Relaxed structures: LaAlSe3

In LaAlSe3, one Se atom in 18 (next to 2 Al) was replaced by S, As or I. All runs used one cell of 30 atoms, in which the atoms and the lattice relaxed.

LaAlSe3 (C2/m), relaxed in r2SCAN:
{"group": "C2/m", "cell": {"a": 12.768, "b": 9.236, "c": 4.517, "beta": 91.05}, "sites": [["Al", "4h", 0, 0.3178, 0.5], ["La", "4i", 0.2301, 0, 0.2532], ["Se", "4i", 0.1021, 0.5, 0.2497], ["Se", "8j", 0.138, 0.197, 0.7481]]}

LaAlSe3 (C2/m), relaxed in PBEsol:
{"group": "C2/m", "cell": {"a": 12.697, "b": 9.132, "c": 4.418, "beta": 90.6}, "sites": [["Al", "4g", 0, 0.3152, 0], ["La", "4i", 0.2307, 0, 0.7573], ["Se", "4i", 0.1023, 0.5, 0.7415], ["Se", "8j", 0.1401, 0.1974, 0.2572]]}

LaAlSe3 (C2/m), relaxed in HSE06:
{"group": "C2/m", "cell": {"a": 12.78, "b": 9.185, "c": 4.51, "beta": 91.23}, "sites": [["Al", "4g", 0, 0.3171, 0], ["La", "4i", 0.2314, 0, 0.754], ["Se", "4i", 0.1014, 0.5, 0.7484], ["Se", "8j", 0.1392, 0.1973, 0.2477]]}

S substituting for Se (next to 2 Al) in LaAlSe3 (C2/m), 1 in 18, relaxed in r2SCAN:
30
Lattice="6.4465 4.6071 -4.4924 6.4465 -4.6071 -4.4924 -6.2026 4.6071 -9.0249" pbc="T T T"
Se 4.878 2.785 -14.609
Al 6.574 1.635 -13.451
Se 1.983 1.812 -12.391
Se 8.334 2.788 -12.387
Se -1.075 4.607 -12.396
La 3.656 4.607 -12.398
Se 1.983 7.402 -12.391
La 3.144 0 -10.146
Se 7.836 0 -10.143
Se -1.568 1.822 -10.117
Se 4.805 2.782 -10.144
La -3.217 4.607 -10.11
Se 1.47 4.607 -10.127
Al 6.533 1.681 -8.995
Al 0.127 2.972 -8.958
S -1.146 4.607 -7.954
Se 5.204 0 -7.87
La 9.943 0 -7.878
Se 1.888 1.82 -7.894
Se 8.264 2.793 -7.865
La 3.576 4.607 -7.903
Se -1.642 1.825 -5.651
Se 4.708 -2.795 -5.618
La 3.019 0 -5.615
Se 7.768 0 -5.624
Se 4.708 2.795 -5.618
Al 6.449 -1.685 -4.496
Al 6.449 1.685 -4.496
Al 0.086 2.926 -4.503
Se 1.818 1.814 -3.373

S substituting for Se (next to 2 Al) in LaAlSe3 (C2/m), 1 in 18, relaxed in PBEsol:
30
Lattice="6.3876 4.5582 -4.3621 6.3876 -4.5582 -4.3621 -6.2068 4.5582 -8.8503" pbc="T T T"
Se 4.762 2.753 -14.299
Al 6.466 1.641 -13.101
Se 1.937 1.799 -12.063
Se -1.129 4.558 -12.091
La 3.564 4.558 -12.121
Se 1.937 7.317 -12.063
Se 8.26 2.755 -12.036
La 3.093 0 -9.892
Se 7.748 0 -9.916
Se -1.626 1.805 -9.937
Se 4.714 2.751 -9.941
La -3.239 4.558 -9.879
Se 1.409 4.558 -9.92
Al 6.455 1.686 -8.76
Al 0.078 2.917 -8.739
La 9.846 0 -7.674
Se 1.872 1.803 -7.674
S -1.197 4.558 -7.741
La 3.515 4.558 -7.733
Se 5.133 0 -7.632
Se 8.206 2.76 -7.606
Se -1.673 1.807 -5.579
Se 4.628 -2.76 -5.515
La 2.98 0 -5.455
Se 7.7 0 -5.502
Se 4.628 2.76 -5.515
Al 6.389 -1.691 -4.371
Al 6.389 1.691 -4.371
Al 0.068 2.872 -4.398
Se 1.819 1.798 -3.244

S substituting for Se (next to 2 Al) in LaAlSe3 (C2/m), 1 in 18, relaxed in HSE06:
30
Lattice="6.4586 4.5834 -4.4934 6.4586 -4.5834 -4.4934 -6.1951 4.5834 -8.9991" pbc="T T T"
Se 4.89 2.769 -14.589
Al 6.599 1.633 -13.435
Se 2.018 1.807 -12.372
Se 8.375 2.77 -12.377
Se -1.049 4.583 -12.366
La 3.662 4.583 -12.384
Se 2.018 7.36 -12.372
La 3.175 0 -10.127
Se 7.847 0 -10.141
Se -1.569 1.814 -10.096
Se 4.809 2.766 -10.13
La -3.189 4.583 -10.082
Se 1.478 4.583 -10.116
Al 6.552 1.679 -8.986
Al 0.141 2.95 -8.942
Se 5.228 0 -7.857
La 9.947 0 -7.882
Se 1.916 1.813 -7.883
Se 8.299 2.776 -7.863
S -1.13 4.583 -7.936
La 3.575 4.583 -7.897
Se 4.705 -2.777 -5.614
La 3.046 0 -5.604
Se 7.775 0 -5.631
Se -1.65 1.817 -5.636
Se 4.705 2.777 -5.614
Al 6.461 -1.683 -4.498
Al 6.461 1.683 -4.498
Al 0.093 2.905 -4.493
Se 1.84 1.807 -3.369

As substituting for Se (next to 2 Al) in LaAlSe3 (C2/m), 1 in 18, spin-polarized, relaxed in r2SCAN:
30
Lattice="6.5228 4.6112 -4.5441 6.5228 -4.6112 -4.5441 -6.1844 4.6112 -8.9937" pbc="T T T"
Se 5.019 2.786 -14.686
Al 6.767 1.666 -13.536
Se 2.108 1.81 -12.466
Se 8.53 2.804 -12.464
Se 2.108 7.413 -12.466
Se -0.989 4.611 -12.41
La 3.77 4.611 -12.447
Se 7.82 0 -10.302
La 3.185 0 -10.162
Se 4.874 2.818 -10.153
Se 1.571 4.611 -10.188
Se -1.503 1.826 -10.142
La -3.183 4.611 -10.136
Al 6.595 1.693 -9.043
Al 0.244 2.946 -8.992
La 10.049 0 -7.95
Se 8.381 2.777 -7.965
Se 5.298 0 -7.909
Se 2.008 1.807 -7.92
La 3.649 4.611 -7.939
As -0.993 4.611 -7.713
La 3.095 0 -5.662
Se 7.844 0 -5.682
Se 4.765 -2.805 -5.641
Se -1.649 1.793 -5.609
Se 4.765 2.805 -5.641
Al 6.521 -1.684 -4.545
Al 6.521 1.684 -4.545
Al 0.072 2.918 -4.499
Se 1.858 1.834 -3.421

As substituting for Se (next to 2 Al) in LaAlSe3 (C2/m), 1 in 18, spin-polarized, relaxed in PBEsol:
30
Lattice="6.4669 4.5591 -4.4251 6.4669 -4.5591 -4.4251 -6.1765 4.5591 -8.8228" pbc="T T T"
Se 4.926 2.759 -14.405
Al 6.674 1.659 -13.222
Al 0.293 2.869 -13.246
Al 0.293 6.249 -13.246
Se 2.095 1.794 -12.165
La 3.705 4.559 -12.196
Se 2.095 7.324 -12.165
Se 8.455 2.766 -12.124
Se -1.024 4.559 -12.113
Se 7.73 0 -10.101
Se -1.541 1.8 -9.98
Se 4.775 2.779 -9.96
Se 1.535 4.559 -10.002
La 3.124 0 -9.907
La -3.171 4.559 -9.913
Al 6.519 1.699 -8.824
Al 0.207 2.9 -8.797
La 9.947 0 -7.765
La 3.591 4.559 -7.771
Se 5.229 0 -7.687
Se 1.988 1.793 -7.699
Se 8.326 2.746 -7.728
As -1.026 4.559 -7.503
Se 7.78 0 -5.574
Se 4.689 -2.768 -5.541
La 3.064 0 -5.508
Se -1.692 1.78 -5.535
Se 4.689 2.768 -5.541
Al 0.052 2.86 -4.399
Se 1.86 1.814 -3.303

As substituting for Se (next to 2 Al) in LaAlSe3 (C2/m), 1 in 18, spin-polarized, relaxed in HSE06:
30
Lattice="6.5393 4.5857 -4.547 6.5393 -4.5857 -4.547 -6.1763 4.5857 -8.9654" pbc="T T T"
Se 5.037 2.765 -14.663
Al 6.801 1.662 -13.516
Se 2.15 1.801 -12.45
Se 8.582 2.787 -12.456
Se 2.15 7.37 -12.45
Se -0.958 4.586 -12.378
La 3.78 4.586 -12.435
Se 7.84 0 -10.307
Se 1.581 4.586 -10.173
La 3.222 0 -10.144
Se -1.503 1.821 -10.116
Se 4.879 2.799 -10.142
La -3.158 4.586 -10.113
Al 6.619 1.689 -9.044
Al 0.261 2.923 -8.969
La 10.061 0 -7.955
Se 8.42 2.76 -7.971
Se 5.329 0 -7.901
Se 2.043 1.798 -7.909
La 3.654 4.586 -7.933
As -0.967 4.586 -7.676
La 3.128 0 -5.653
Se 7.854 0 -5.693
Se 4.766 -2.787 -5.636
Se -1.661 1.786 -5.595
Se 4.766 2.787 -5.636
Al 6.539 -1.681 -4.547
Al 6.539 1.681 -4.547
Al 0.079 2.896 -4.497
Se 1.88 1.826 -3.424

I substituting for Se (next to 2 Al) in LaAlSe3 (C2/m), 1 in 18, relaxed in r2SCAN:
30
Lattice="6.4898 4.7145 -4.3984 6.4898 -4.7145 -4.3984 -6.2886 4.7145 -8.899" pbc="T T T"
Se 4.779 2.823 -14.353
Se 1.595 4.714 -14.227
Se 8.297 2.855 -12.21
Se -1.213 4.714 -12.142
La 3.81 4.714 -12.079
Se 1.703 1.847 -11.919
Se 1.703 7.582 -11.919
Se -1.71 1.891 -9.954
La -3.431 4.714 -9.973
Se 1.552 4.714 -10.019
Se 7.854 0 -9.899
La 3.255 0 -9.782
Se 4.825 2.867 -9.831
Al 0.564 2.527 -9.712
Al 0.564 6.902 -9.712
Al 6.56 1.706 -8.754
Se 1.807 1.859 -7.812
I -1.197 4.714 -7.785
La 9.97 0 -7.693
Se 8.302 2.851 -7.677
La 3.533 4.714 -7.7
Se 5.303 0 -7.568
Se 4.721 -2.851 -5.489
La 2.98 0 -5.534
Se 4.721 2.851 -5.489
Se -1.665 1.847 -5.432
Al 6.406 -1.666 -4.371
Al 6.406 1.666 -4.371
Al 0.07 3.008 -4.355
Se 1.812 1.863 -3.278

I substituting for Se (next to 2 Al) in LaAlSe3 (C2/m), 1 in 18, relaxed in PBEsol:
30
Lattice="6.4232 4.6455 -4.2865 6.4232 -4.6455 -4.2865 -6.2768 4.6455 -8.7504" pbc="T T T"
Se 4.641 2.772 -14.086
Se 8.211 2.807 -11.873
Se -1.243 4.645 -11.864
La 3.71 4.645 -11.868
Se 1.705 1.82 -11.677
Se 1.705 7.471 -11.677
Se 1.517 4.645 -9.858
Se -1.782 1.874 -9.8
Se 7.761 0 -9.706
Se 4.714 2.812 -9.669
La -3.453 4.645 -9.743
La 3.188 0 -9.58
Al 0.482 2.508 -9.45
Al 0.482 6.783 -9.45
Al 6.469 1.703 -8.557
I -1.141 4.645 -7.664
Se 1.787 1.839 -7.586
La 3.475 4.645 -7.558
La 9.852 0 -7.535
Se 8.232 2.804 -7.451
Se 5.219 0 -7.368
Se 4.631 -2.801 -5.404
La 2.948 0 -5.38
Se -1.709 1.834 -5.383
Se 4.631 2.801 -5.404
Se 7.811 0 -5.245
Al 6.35 -1.664 -4.271
Al 6.35 1.664 -4.271
Al 0.045 2.942 -4.27
Se 1.809 1.841 -3.165

I substituting for Se (next to 2 Al) in LaAlSe3 (C2/m), 1 in 18, relaxed in HSE06:
30
Lattice="6.4919 4.6875 -4.3852 6.4919 -4.6875 -4.3852 -6.2845 4.6875 -8.8632" pbc="T T T"
Se 4.772 2.805 -14.307
Se 1.6 4.687 -14.187
Se 8.317 2.836 -12.167
Se -1.19 4.687 -12.079
La 3.791 4.687 -12.043
Se 1.725 1.84 -11.876
Se 1.725 7.535 -11.876
Se 1.557 4.687 -9.993
Se 7.845 0 -9.879
Se -1.72 1.883 -9.922
La -3.405 4.687 -9.936
Se 4.811 2.847 -9.796
La 3.28 0 -9.738
Al 0.557 2.515 -9.667
Al 0.557 6.86 -9.667
Al 6.562 1.703 -8.725
Se 1.825 1.851 -7.782
I -1.175 4.687 -7.763
La 9.948 0 -7.676
Se 8.32 2.832 -7.651
La 3.522 4.687 -7.671
Se 5.32 0 -7.527
Se 4.704 -2.827 -5.471
La 3.011 0 -5.505
Se 4.704 2.827 -5.471
Se -1.681 1.84 -5.411
Al 6.41 -1.662 -4.363
Al 6.41 1.662 -4.363
Al 0.07 2.984 -4.34
Se 1.828 1.855 -3.266
